Computed properties of ScPt2Ga (I4/mmm)

This crystal was built from ScPt2Zn (I4/mmm) by replacing Zn by Ga.

The DFT code relaxed the cell in r2SCAN, with the DFT code's soft PAW datasets, plane waves to 500 eV, Gaussian smearing of 0.1 eV. A copy was also relaxed with the hybrid HSE06.

Computing times, on virtual CPUs of a shared AMD EPYC server
Method | k-points | One run
r2SCAN | 13×13×13 | 73 s on 1 CPU
r2SCAN+SOC | 13×13×13 | 64 s on 2 CPUs
HSE06 | 11×11×11 | 40 s on 8 CPUs
HSE12s | 11×11×11 | 45 s on 8 CPUs
One run is the wall time to compute the 4-atom cell from scratch, at fixed geometry with those k-points, plus any analysis of its bands, orbitals and charges, which differs between methods.

The plasma energy is the unscreened one, from the bands' slopes on the Fermi surface, which was sampled on a fine grid of its own, and not on the k-mesh. It is not the plasmon's energy, which is shifted by transitions between bands. Among metals that have been measured, Drude fits to optical data mostly come within 10% of such values for simple and noble metals. They are up to about 40% lower for transition metals and their compounds, and lower still for strongly correlated ones. The mean over directions is a root mean square. Spin-orbit coupling can matter with Pt: in tests on metals with 5d elements, it lowered the plasma energy by 5% typically and 17% at most. The resistivity is only the part that phonons cause in a perfect, ordered crystal, by the Boltzmann equation with harmonic phonons and no thermal expansion. In tests, half of 74 compounds measured 1.1 to 2 times r2SCAN's value, or 1.2 to 2.1 times PBEsol's, in part from their defects. A quarter measured more, carbides often several times as much, and a few about a third less than was computed. Spin-orbit coupling is left out, and can matter with Pt: in tests with Ta, W, Re, Ir and Pt, leaving it out put the resistivity 4 to 36% low. The mean over directions is the inverse of the mean conductivity, and is near a polycrystal's value. HSE06 tends to make a metal's bands too wide and its moments too large, so a GGA is often nearer to measurement.

Tetragonal, I4/mmm (No. 139), with a = 4.062 Å, c = 7.663 Å
Sc 2a (0, 0, 0)
Ga 2b (0, 0, 1/2)
Pt 4d (0, 1/2, 1/4)

Formation energy (eV/atom): r2SCAN gives −1.053, HSE06 gives −1.168
Volume per atom (Å³): r2SCAN gives 15.80, HSE06 gives 15.76
Resistivity from phonons at 300 K (mean over directions), in μΩ cm: r2SCAN gives 38.81
Drude plasma energy (mean over directions), in eV: r2SCAN gives 2.43

It has no band gap in r2SCAN. It has none in HSE06 or HSE12s either.

At 0 K, r2SCAN finds no imaginary vibration in a supercell of 500 atoms.